Hexagonal Ag4Pt2GaSi from first principles

Ag4Pt2GaSi was modelled from Mg4Pt2GaSi (P-6m2) by replacing Mg by Ag.

The DFT code relaxed the cell in r2SCAN, with the DFT code's soft PAW datasets, plane waves to 500 eV, Gaussian smearing of 0.1 eV. A copy was also relaxed with the hybrid HSE06, PBEsol and the machine-learned potential PET-OMAD-S.

Computing times, on virtual CPUs of a shared Intel Xeon server
Method | k-points | One run
r2SCAN | 10×10×4 | 2.5 min on 1 CPU
PBEsol | 10×10×4 | 2 min on 1 CPU
r2SCAN+rVV10+SOC | 10×10×4 | 3.5 min on 2 CPUs
HSE06 | 8×8×3 | 2.4 min on 4 CPUs
HISS | 8×8×3 | 2.4 min on 4 CPUs
PET-OMAD-S | n/a | under 1 s on 1 CPU
One run is the wall time to compute the 8-atom cell from scratch, at fixed geometry with those k-points, plus any analysis of its bands, orbitals and charges, which differs between methods.

HSE06 tends to make a metal's bands too wide and its moments too large, so a GGA is often nearer to measurement. The density of states is a broadened average over interpolated bands, and can be 20% or more from the value at the Fermi level itself.

data_Ag4Pt2GaSi
_symmetry_space_group_name_H-M 'P-6m2'
_symmetry_Int_Tables_number 187
_cell_length_a 4.231
_cell_length_b 4.231
_cell_length_c 8.909
_cell_angle_alpha 90
_cell_angle_beta 90
_cell_angle_gamma 120
loop_
_atom_site_label
_atom_site_fract_x
_atom_site_fract_y
_atom_site_fract_z
Ag1 0.6667 0.3333 0.3292
Ag2 0 0 0.1717
Si1 0.3333 0.6667 0.5
Ga1 0.3333 0.6667 0
Pt1 0.6667 0.3333 0
Pt2 0 0 0.5

Property | r2SCAN | HSE06 | PBEsol | PET-OMAD-S
Formation energy (eV/atom) | −0.166 | −0.207 | −0.166 | −0.177
Volume per atom (Å³) | 17.26 | 17.42 | 16.74 | 16.75
Bulk modulus (GPa) | n/a | n/a | 138 | 130
Density of states at E_F (states/eV per atom) | 0.43 | 0.37 | 0.42 | n/a
Shear modulus (GPa) | n/a | n/a | 29 | 32
Debye temperature from elasticity (K) | n/a | n/a | 212 | 219
Highest phonon at Γ (cm⁻¹) | n/a | n/a | 285 | 297

It has no band gap in r2SCAN. It has none in HSE06 or HISS either.

At 0 K, PBEsol finds an imaginary vibration in a supercell of 256 atoms, which may only come from too few k-points.